Computed properties of ScTi2Fe3 (P4/mmm)

The starting structure is a calculated one from the Alexandria database (agm005771738).

How was it computed?
Structure relaxed by r2SCAN in our DFT code. Also run on that structure: the hybrid HSE06 (our DFT code). Relaxed separately: PBEsol (our DFT code) and the machine-learned potential MACE-MPA-0.

Computing times, on virtual CPUs of a shared Intel Xeon server
Method | k-points | One run
r2SCAN (our DFT code) | 12×12×4 | 44 s on 1 CPU
r2SCAN (VASP) | 12×12×4 | not given
PBEsol (our DFT code) | 12×12×4 | 42 s on 1 CPU
r2SCAN (our DFT code, second run) | 12×12×4 | 34 s on 1 CPU
HSE06 (our DFT code) | 11×11×4 | 1.8 min on 6 CPUs
MACE-MPA-0 | n/a | under 1 s on 1 CPU
PBEsol+DMFT (w2dynamics) | 12×12×4 | not given
One run is the wall time to compute the 6-atom cell from scratch, at fixed geometry with those k-points, plus any analysis of its bands, orbitals and charges, which differs between methods. DMFT's k-points and times are for primitive cells, which can have fewer atoms, and one run covers its bands and all the iterations of its loop.

The properties listed below are for a state with no moment on Fe. HSE06 tends to make a metal's bands too wide and its moments too large, so a GGA is often nearer to measurement. The density of states is a broadened average over interpolated bands, and can be 20% or more from the value at the Fermi level itself.

Where are the atoms?
The crystal is tetragonal (P4/mmm). Its primitive cell in extended XYZ format, in Å:
6
Lattice="2.9751 0 0 0 2.9751 0 0 0 9.0401" pbc="T T T"
Sc 0 0 0
Ti 0 0 3.038
Ti 0 0 6.002
Fe 1.488 1.488 4.52
Fe 1.488 1.488 1.67
Fe 1.488 1.488 7.37

What does the calculation predict?
Property | r2SCAN | HSE06 | PBEsol | MACE-MPA-0
Formation energy (eV/atom) | −0.097 | n/a | −0.346 | −0.296
Volume per atom (Å³) | 13.34 | n/a | 13.04 | 13.71
Bulk modulus (GPa) | n/a | n/a | 177 | 150
Density of states at E_F (states/eV per atom) | 0.49 | 0.27 | 0.76 | n/a
Shear modulus (GPa) | n/a | n/a | 85 | 79
Debye temperature from elasticity (K) | n/a | n/a | 507 | 495
Highest phonon at Γ (cm⁻¹) | n/a | n/a | 358 | 314

It has no band gap in r2SCAN. It has none in HSE06 either. Dynamical mean-field theory (PBEsol+DMFT in w2dynamics; U = 6.6 eV and J = 0.82 eV on Fe d; U = 3.7 eV and J = 0.57 eV on Ti d) describes the paramagnet at 600 K. Such results depend on U and J. The paramagnet is a Fermi liquid. It has a mass enhancement of 1.3 and no large unscreened d moment.

What is known of its stability?
At 0 K, PBEsol finds no imaginary vibration at the zone centre.